Relaxed structures: Ba2LaRuO6

In Ba2LaRuO6, one O atom in 24 (site 1 of 3) was replaced by S or Cl. All runs used one cell of 40 atoms, in which the atoms and the lattice relaxed.

S substituting for O (site 1 of 3) in Ba2LaRuO6 (P-1), 1 in 24, spin-polarized, not the ground state, relaxed in r2SCAN:
40
Lattice="-0.0395 7.0406 4.9936 -6.2654 -3.5187 4.9642 9.2043 1.8554 4.8611" pbc="T T T"
O -0.046 1.884 1.394
O -3.122 -0.147 3.631
Ba -0.045 -0.047 3.582
O 1.105 2.635 3.792
La 2.863 1.725 5.035
La -2.997 1.673 5.108
O -0.721 1.12 5.844
Ba -3.45 -1.937 6.049
O 4.912 1.01 6.053
O 0.156 -1.494 6.173
Ba 6.01 3.575 6.21
Ba -0.056 3.668 6.21
O 1.637 6.148 6.252
O 4.453 6.054 6.339
O -4.805 0.714 6.431
O -3.183 3.649 6.366
O 2.943 3.686 6.351
O -1.621 5.967 6.479
O 1.982 0.482 6.717
Ru 0.159 0.132 7.277
Ru 6.051 0.105 7.334
Ru 9.129 5.356 7.385
Ru 2.992 5.302 7.453
S -1.917 -0.413 8.131
O 4.519 -0.612 8.384
O 0.205 1.769 8.36
O 7.546 4.691 8.364
O 1.519 4.593 8.521
O 4.33 4.467 8.639
O 2.985 6.916 8.563
Ba 3.014 1.96 8.733
O -1.98 4.408 8.726
Ba 5.98 7.078 8.664
O 0.861 -0.898 8.798
Ba -3.517 1.999 8.821
La 2.766 -1.608 9.754
La -0.153 3.55 9.901
Ba 3.001 5.178 11.018
O 1.648 2.692 11.088
O 2.876 3.478 13.452

S substituting for O (site 1 of 3) in Ba2LaRuO6 (P-1), 1 in 24, spin-polarized, not the ground state, relaxed in PBEsol:
40
Lattice="-0.0448 6.9918 4.9617 -6.2191 -3.4705 4.9059 9.1362 1.8459 4.815" pbc="T T T"
O -0.046 1.858 1.391
Ba -0.043 -0.044 3.531
O -3.084 -0.119 3.585
O 1.101 2.624 3.773
La 2.84 1.713 4.996
La -2.96 1.663 5.08
O -0.677 1.132 5.761
Ba -3.436 -1.91 5.98
O 4.889 1.034 5.968
O 0.162 -1.486 6.123
Ba -0.046 3.658 6.15
Ba 5.95 3.555 6.168
O 1.609 6.114 6.197
O -3.171 3.631 6.313
O 2.907 3.657 6.3
O 4.416 6.005 6.283
O -4.768 0.723 6.359
O -1.591 5.92 6.425
O 2.011 0.452 6.696
Ru 0.163 0.143 7.211
Ru 6.01 0.124 7.255
Ru 9.06 5.322 7.322
Ru 2.964 5.273 7.39
S -1.937 -0.351 8.013
O 4.483 -0.571 8.3
O 0.223 1.787 8.271
O 7.477 4.679 8.297
O 1.492 4.582 8.456
O 2.964 6.887 8.49
O 4.294 4.438 8.573
Ba 5.916 7.038 8.6
Ba -3.513 2.021 8.741
Ba 2.989 1.982 8.658
O -1.983 4.389 8.666
O 0.784 -0.887 8.758
La 2.735 -1.553 9.628
La -0.162 3.54 9.81
Ba 2.973 5.135 10.9
O 1.638 2.694 10.962
O 2.854 3.496 13.314

S substituting for O (site 1 of 3) in Ba2LaRuO6 (P-1), 1 in 24, spin-polarized, not the ground state, relaxed in HSE06:
40
Lattice="-0.0367 7.0056 4.9693 -6.2531 -3.5173 4.9591 9.1801 1.8462 4.8425" pbc="T T T"
O -0.041 1.879 1.389
O -3.118 -0.161 3.622
Ba -0.051 -0.045 3.584
O 1.091 2.615 3.775
La 2.861 1.717 5.011
La -3.009 1.671 5.073
O -0.757 1.096 5.847
Ba -3.446 -1.93 6.042
O 4.905 0.989 6.047
O 0.15 -1.486 6.154
Ba 5.991 3.546 6.178
Ba -0.058 3.633 6.188
O 1.655 6.118 6.221
O 2.941 3.668 6.332
O 4.454 6.016 6.326
O -4.789 0.69 6.424
O -3.173 3.625 6.351
O -1.618 5.926 6.464
O 1.949 0.496 6.668
Ru 0.156 0.125 7.252
Ru 6.033 0.092 7.319
Ru 2.986 5.273 7.423
Ru 9.108 5.33 7.352
S -1.891 -0.449 8.138
O 0.194 1.745 8.331
O 7.53 4.671 8.317
O 4.51 -0.623 8.363
O 1.514 4.57 8.477
O 2.979 6.871 8.528
O 4.303 4.438 8.611
Ba 5.96 7.049 8.634
O 0.891 -0.894 8.75
Ba 2.994 1.936 8.702
O -1.981 4.373 8.7
Ba -3.503 1.969 8.785
La 2.761 -1.628 9.746
La -0.153 3.522 9.872
Ba 2.982 5.149 10.986
O 1.658 2.67 11.053
O 2.874 3.438 13.41

Cl substituting for O (site 1 of 3) in Ba2LaRuO6 (P-1), 1 in 24, spin-polarized, not the ground state, relaxed in r2SCAN:
40
Lattice="-0.0258 7.0622 5.0042 -6.2387 -3.5165 4.9405 9.1826 1.8765 4.8745" pbc="T T T"
Ru -0.036 3.515 2.524
Ba -0.045 -0.032 3.541
O -3.115 -0.135 3.627
O 1.153 2.635 3.778
La -2.945 1.689 5.092
La 2.822 1.702 5.095
O -0.662 1.134 5.874
Ba -3.465 -1.954 5.975
O 4.872 1.037 6.044
O 0.151 -1.485 6.186
Ba -0.055 3.73 6.207
O 9.152 3.78 6.228
O 1.619 6.19 6.242
Ba 5.998 3.613 6.272
O -3.137 3.671 6.333
O 2.981 3.714 6.304
O 4.447 6.117 6.341
O -4.722 0.739 6.419
O -1.599 6.021 6.461
O 2.007 0.451 6.842
Ru 0.21 0.133 7.299
Ru 6.047 0.136 7.32
Ru 2.998 5.344 7.442
Cl -2.01 -0.388 8.045
O 4.522 -0.617 8.386
O 0.155 1.734 8.437
O 7.564 4.702 8.374
O 1.54 4.599 8.504
O 4.363 4.507 8.63
O 2.982 6.967 8.591
O -1.933 4.443 8.698
Ba 5.984 7.038 8.694
O 0.701 -0.946 8.838
Ba 3.067 2.038 8.769
Ba -3.487 2.068 8.82
La 2.726 -1.554 9.694
La -0.12 3.591 9.901
Ba 3.057 5.184 11
O 1.696 2.75 11.09
O 2.903 3.52 13.462

Cl substituting for O (site 1 of 3) in Ba2LaRuO6 (P-1), 1 in 24, spin-polarized, not the ground state, relaxed in PBEsol:
40
Lattice="-0.029 7.0107 4.9678 -6.1875 -3.4766 4.8886 9.1096 1.8633 4.8321" pbc="T T T"
Ru -0.034 3.491 2.503
Ba -0.039 -0.028 3.499
O -3.08 -0.12 3.589
O 1.149 2.613 3.753
La -2.914 1.68 5.054
La 2.803 1.69 5.053
O -0.635 1.141 5.801
Ba -3.443 -1.928 5.913
O 4.843 1.049 5.972
O 0.149 -1.474 6.136
Ba -0.044 3.712 6.149
Ba 5.94 3.587 6.231
O 9.076 3.748 6.174
O 1.596 6.155 6.183
O -3.118 3.649 6.28
O 2.945 3.682 6.255
O 4.416 6.064 6.287
O -4.677 0.741 6.355
O -1.572 5.973 6.407
O 2.021 0.428 6.807
Ru 0.211 0.137 7.237
Ru 6.003 0.145 7.251
Ru 2.97 5.309 7.379
Cl -2.008 -0.344 7.945
O 4.483 -0.592 8.306
O 7.496 4.679 8.305
O 0.167 1.736 8.358
O 1.511 4.578 8.438
O 2.962 6.926 8.521
O -1.93 4.412 8.637
O 4.329 4.471 8.567
Ba 5.92 6.984 8.631
Ba 3.036 2.043 8.696
Ba -3.47 2.078 8.741
O 0.654 -0.941 8.785
La 2.699 -1.519 9.586
La -0.125 3.574 9.815
Ba 3.028 5.141 10.893
O 1.688 2.749 10.975
O 2.885 3.518 13.337

Cl substituting for O (site 1 of 3) in Ba2LaRuO6 (P-1), 1 in 24, spin-polarized, not the ground state, relaxed in HSE06:
40
Lattice="-0.022 7.0502 4.9942 -6.2089 -3.497 4.907 9.1602 1.8723 4.873" pbc="T T T"
Ba -0.003 -0.034 3.5
O -3.089 -0.156 3.61
O 1.144 2.651 3.737
La -2.92 1.691 5.073
La 2.805 1.702 5.085
O -0.569 1.153 5.846
Ba -3.468 -1.992 5.975
O 4.874 1.015 6.06
O 0.175 -1.449 6.169
O 2.993 3.672 6.247
Ba -0.017 3.761 6.188
O 1.544 6.198 6.203
Ba 5.921 3.607 6.281
O -3.096 3.683 6.327
O 4.426 6.12 6.333
O -4.723 0.761 6.38
O -1.599 6.013 6.454
O 2.029 0.428 6.882
Ru 0.241 0.141 7.275
Ru 6.051 0.135 7.311
Ru 2.995 5.341 7.422
Ru 9.119 5.39 7.381
Cl -2.022 -0.352 7.954
O 7.566 4.701 8.343
O 4.558 -0.618 8.362
O 0.159 1.709 8.412
O 1.56 4.585 8.477
O 4.436 4.481 8.642
O 2.977 7 8.609
Ba 3.09 2.095 8.731
O -1.902 4.444 8.666
Ba 5.911 7.003 8.688
O 0.654 -0.949 8.814
Ba -3.479 2.055 8.845
La 2.707 -1.521 9.633
La -0.104 3.595 9.871
Ba 3.079 5.184 10.918
O 1.709 2.768 11.049
O 2.921 0.305 11.118
O 2.907 3.522 13.4
